Relaxed structures: SnSiO4

Films of SnSiO4 with (100) faces were cut to different thicknesses. Each has the bulk's composition, and bare surfaces. The in-plane lattice was held at the bulk's, and all atoms relaxed.

The (100) surface of SnSiO4 (I-4), 13.1 Å film, relaxed in PBEsol (GPAW):
30
Lattice="5.253 0 0 0 7.7368 0 0 0 25.8385" pbc="T T F"
O 2.962 2.101 7.159
O 5.198 3.383 7.707
Si 4.194 2.209 8.26
Sn 1.688 2.959 8.476
O 0.21 1.172 8.782
O 1.787 4.812 9.135
O 3.758 6.544 9.476
O 3.257 2.386 9.631
Si 2.56 5.706 10.242
Sn 5.12 7.627 10.29
O 1.486 6.783 10.896
O 3.276 4.916 11.495
O 4.489 0.906 11.804
O 1.142 2.754 12.172
Si 0 1.826 12.919
Sn 2.627 3.77 12.919
O 4.111 2.754 13.666
O 0.764 0.906 14.034
O 1.977 4.916 14.344
O 3.767 6.783 14.943
Sn 0.133 7.627 15.549
Si 2.693 5.706 15.597
O 1.996 2.386 16.207
O 1.495 6.544 16.362
O 3.466 4.812 16.704
O 5.043 1.172 17.056
Sn 3.565 2.959 17.363
Si 1.059 2.209 17.578
O 0.055 3.383 18.131
O 2.291 2.101 18.679
